Sn7Ge2Si5 (R3m)

The starting structure is that of Si (Fd-3m), with 1/2 of the Si replaced by Sn and 1/7 of the Si replaced by Ge in one ordered arrangement.

The geometry is from r2SCAN (VASP, 520 eV cutoff) under symmetry constraints. Values from the machine-learned potential PET-OMAD-S follow a separate relaxation.

Computing times, on virtual CPUs of a shared Intel Xeon server
Method | k-points | One run
r2SCAN (VASP) | 8×8×8 | 6.1 min on 16 CPUs
PET-OMAD-S | n/a | under 1 s on 1 CPU
One run is the wall time to compute the 14-atom cell from scratch, at fixed geometry with those k-points, plus any analysis of its bands, orbitals and charges, which differs between methods.

The density of states is a broadened average over interpolated bands, and can be 20% or more from the value at the Fermi level itself.

Formation energy (eV/atom): r2SCAN gives 0.134, PET-OMAD-S gives 0.118
Volume per atom (Å³): r2SCAN gives 27.60, PET-OMAD-S gives 27.27
Bulk modulus (GPa): PET-OMAD-S gives 54
Density of states within 0.4 eV of E_F (states/eV per atom): r2SCAN gives 0.08

It has no band gap in r2SCAN. r2SCAN-L in the program VASP has no result, as it failed a test of convergence.

At 0 K, PET-OMAD-S finds no imaginary vibration in a supercell of 56 atoms. In r2SCAN it is unstable against its elements.

The crystal is trigonal (R3m). Its primitive cell in extended XYZ format, in Å:
14
Lattice="-4.266 0 0 2.133 -3.6945 0 2.133 1.2315 24.518" pbc="T T T"
Si 0 0 18.3
Si 0 -2.463 18.946
Si 2.133 -1.231 14.818
Si 2.133 -1.231 12.472
Si -2.133 -1.231 1.883
Ge 0 -2.463 8.961
Ge -2.133 -1.231 4.283
Sn 0 -2.463 21.542
Sn 2.133 -1.231 22.72
Sn 0 0 15.686
Sn 0 -2.463 11.611
Sn 0 0 8.045
Sn 0 0 5.207
Sn 0 -2.463 1.023